Relaxed structures: Fe2CoNi2

The amount of Mn in Fe2CoNi2 was varied, by putting it in place of one Fe atom (next to 2 Co, 4 Fe and 6 Ni) in cells of 35, 15 and 10 atoms. In each cell the atoms and the lattice relaxed.

Mn substituting for Fe (next to 2 Co, 4 Fe and 6 Ni) in Fe2CoNi2 (Cm), 7.14% Mn, spin-polarized, relaxed in PBE:
35
Lattice="-4.1839 -6.2742 0.0096 -5.3124 -0.0002 -5.3781 3.0527 -5.0178 -5.3953" pbc="T T T"
Ni -4.565 -10.028 -9.684
Ni -4.559 -7.526 -9.681
Fe -2.643 -6.263 -8.653
Fe -2.643 -3.763 -8.652
Ni -4.917 -8.788 -7.527
Ni -0.735 -7.522 -7.532
Ni -4.918 -6.276 -7.525
Ni -0.739 -5.018 -7.527
Ni -4.92 -3.765 -7.525
Fe -3.038 -10.025 -6.394
Fe -3.032 -7.521 -6.409
Fe -7.214 -6.279 -6.391
Fe 1.146 -6.281 -6.404
Fe -3.031 -5.02 -6.412
Fe -3.033 -2.514 -6.411
Co -1.124 -8.776 -5.42
Co -5.302 -7.549 -5.429
Co -1.122 -6.269 -5.421
Co -5.303 -5.004 -5.43
Co -1.122 -3.769 -5.423
Co -5.304 -2.507 -5.418
Ni -3.43 -8.777 -4.29
Ni -3.416 -6.274 -4.301
Ni 0.754 -5.015 -4.3
Ni -3.431 -3.772 -4.295
Ni -3.434 -1.267 -4.298
Fe -1.512 -7.528 -3.258
Mn -5.694 -6.274 -3.263
Fe -1.513 -5.029 -3.257
Fe -5.696 -3.732 -3.255
Fe -1.515 -2.542 -3.262
Ni -3.79 -7.536 -2.136
Ni -3.79 -5.009 -2.135
Fe -1.906 -3.771 -1.019
Co -4.181 -6.271 -0.033

Mn substituting for Fe (next to 2 Co, 4 Fe and 6 Ni) in Fe2CoNi2 (Cm), 16.7% Mn, spin-polarized, relaxed in PBE:
15
Lattice="4.184 -3.7786 -0.017 4.184 3.7786 -0.017 -3.0647 0 5.4051" pbc="T T T"
Ni 1.872 -1.273 1.083
Ni 6.073 0 1.051
Ni 1.872 1.273 1.083
Fe 3.796 -2.548 2.111
Mn 3.798 0 2.101
Fe 3.796 2.548 2.111
Ni 1.524 -2.509 3.236
Ni 1.524 2.509 3.236
Ni 1.518 0 3.253
Fe 3.399 -1.268 4.363
Fe -0.777 0 4.385
Fe 3.399 1.268 4.363
Co 1.127 -1.277 5.341
Co 5.312 0 5.318
Co 1.127 1.277 5.341

Mn substituting for Fe (next to 2 Co, 4 Fe and 6 Ni) in Fe2CoNi2 (Cm), 25% Mn, spin-polarized, relaxed in PBE:
10
Lattice="-4.191 1.2656 0.0271 -0.0007 5.0599 0.0002 -1.108 -1.265 -5.371" pbc="T T T"
Ni -3.413 1.273 -4.278
Ni -3.431 3.788 -4.269
Mn -1.498 -0.001 -3.254
Fe -1.505 2.53 -3.251
Ni -3.777 2.538 -2.117
Ni -3.784 5.053 -2.111
Fe -1.9 1.272 -0.991
Fe -1.907 3.788 -1.001
Co -4.188 1.253 -0.03
Co -4.177 3.808 -0.019
